Relaxed structures: TiCo7Al6

The amount of Ge in TiCo7Al6 was varied, by putting it in place of one Al atom (next to 8 Co) in cells of 28 and 14 atoms. In each cell the atoms and the lattice relaxed.

Ge substituting for Al (next to 8 Co) in TiCo7Al6 (P4/mmm), 8.33% Ge, spin-polarized, relaxed in PBE (Quantum ESPRESSO):
28
Lattice="-2.8953 2.8953 0 -2.8953 -2.8953 0 2.8953 0 19.8464" pbc="T T T"
Al -2.895 0 1.424
Al 0 0 1.404
Co -1.448 -1.448 2.809
Co -1.448 1.448 2.809
Al -2.895 0 4.223
Al 0 0 4.22
Co -1.448 -1.448 5.631
Co -1.448 1.448 5.631
Al -2.895 0 7.023
Al 0 0 7.022
Co -1.448 -1.448 8.494
Co -1.448 1.448 8.494
Ti -2.895 0 9.925
Ti 0 0 9.924
Co -1.448 -1.448 11.354
Co -1.448 1.448 11.354
Al -2.895 0 12.828
Al 0 0 12.824
Co -1.448 -1.448 14.219
Co -1.448 1.448 14.219
Al -2.895 0 15.627
Al 0 0 15.606
Co -1.448 -1.448 17.057
Co -1.448 1.448 17.057
Al -2.895 0 18.438
Ge 0 0 18.437
Co -1.448 -1.448 19.822
Co -1.448 1.448 19.822
